Crystal record: TiCrC2 (R-3m)

The starting structure is that of TiN (Fm-3m), with half of the Ti replaced by Cr and N replaced by C in one ordered arrangement.

How was it computed?
Quantum ESPRESSO relaxed the cell in PBEsol, with GBRV 1.5 ultrasoft PBEsol pseudopotentials, cutoffs of 40 Ry for the orbitals and 320 Ry for the density, and Gaussian smearing of 0.1 eV. A copy was also relaxed with the machine-learned potential PET-OMat-S.

Computing times, on virtual CPUs of a shared server
Method | k-points | One run
PBEsol (Quantum ESPRESSO) | 14×14×14 | 2 min on 2 CPUs
PET-OMat-S | n/a | under 1 s on 1 CPU
One run is the wall time to compute the 4-atom cell from scratch, at fixed geometry with those k-points, plus any analysis of its bands, orbitals and charges, which differs between methods.

The density of states is a broadened average over interpolated bands, and can be 20% or more from the value at the Fermi level itself. The properties listed below are for a state with no moment on Cr. The formation energy's elemental references include diamond-cubic C. The Fermi velocity is from interpolated bands, which at times puts it 10 to 20% too low.

Where are the atoms?
{"space_group": "R-3m (No. 166, hexagonal axes)", "abc_angstrom": [2.929, 2.929, 14.422], "angles": [90, 90, 120], "sites": [["C", "6c", 0, 0, 0.2455], ["Ti", "3a", 0, 0, 0], ["Cr", "3b", 0, 0, 0.5]]}

What does the calculation predict?
Property | PBEsol | PET-OMat-S
Formation energy (eV/atom) | −0.443 | −0.373
Volume per atom (Å³) | 8.93 | 9.29
Bulk modulus (GPa) | n/a | 232
Density of states at E_F (states/eV per atom) | 0.47 | n/a
Highest phonon at Γ (cm⁻¹) | 735 | 692
Mean Fermi velocity (10⁵ m/s) | 2.9 | n/a

It has no band gap in PBEsol, and the states at the Fermi level are mainly Cr d.

What is known of its stability?
At 0 K, PBEsol finds no imaginary vibration at the zone centre, though PET-OMat-S finds it unstable, with imaginary vibration in a supercell of 32 atoms (down to 71i cm⁻¹).